Tetragonal Pt2CdCu from first principles

This crystal was modelled from Pt2CdZn (P4/mmm) by replacing Zn by Cu.

How was it computed?
We optimised the atoms and lattice with plane-wave r2SCAN in our DFT code, keeping the symmetry. For comparison we relaxed it with PBEsol (our DFT code).

Computing times, on virtual CPUs of a shared AMD EPYC server
Method | k-points | One run
r2SCAN (our DFT code) | 12×12×5 | 32 s on 1 CPU
PBEsol (our DFT code) | 12×12×5 | 24 s on 1 CPU
MN15-L (VASP) | 12×12×5 | not given
r2SCAN+D3(BJ)-ATM+SOC (our DFT code) | 12×12×5 | 54 s on 1 CPU
HSE06 (our DFT code) | 10×10×4 | 61 s on 2 CPUs
One run is the wall time to compute the 4-atom cell from scratch, at fixed geometry with those k-points, plus any analysis of its bands, orbitals and charges, which differs between methods.

The plasma energy is the unscreened one, from the bands' slopes on the Fermi surface, which was sampled on a fine grid of its own, and not on the k-mesh. It is not the plasmon's energy, which is shifted by transitions between bands. Among metals that have been measured, Drude fits to optical data mostly come within 10% of such values for simple and noble metals. They are up to about 40% lower for transition metals and their compounds, and lower still for strongly correlated ones. The mean over directions is a root mean square. Spin-orbit coupling can matter with Pt: in tests on metals with 5d elements, it lowered the plasma energy by 5% typically and 17% at most. The resistivity is only the part that phonons cause in a perfect, ordered crystal, by the Boltzmann equation with harmonic phonons and no thermal expansion. In tests, half of 74 compounds measured 1.1 to 2 times r2SCAN's value, or 1.2 to 2.1 times PBEsol's, in part from their defects. A quarter measured more, carbides often several times as much, and a few about a third less than was computed. Spin-orbit coupling is left out, and can matter with Pt: in tests with Ta, W, Re, Ir and Pt, leaving it out put the resistivity 4 to 36% low. The mean over directions is the inverse of the mean conductivity, and is near a polycrystal's value.

What does the calculation predict?
Property | Method and value
Formation energy (eV/atom) | r2SCAN gives −0.279, PBEsol gives −0.224
Volume per atom (Å³) | r2SCAN gives 15.16, PBEsol gives 14.88
Resistivity from phonons at 300 K (mean over directions), in μΩ cm | r2SCAN gives 4.12, PBEsol gives 4.10
Drude plasma energy (mean over directions), in eV | r2SCAN gives 6.79, PBEsol gives 6.64

It has no band gap in r2SCAN. It has none in HSE06 either.

What is known of its stability?
At 0 K, r2SCAN finds no imaginary vibration in a supercell of 128 atoms.

Where are the atoms?
Tetragonal, P4/mmm (No. 123), with a = 2.895 Å, c = 7.235 Å
Cu 1d (1/2, 1/2, 1/2)
Cd 1c (1/2, 1/2, 0)
Pt 2g (0, 0, 0.276)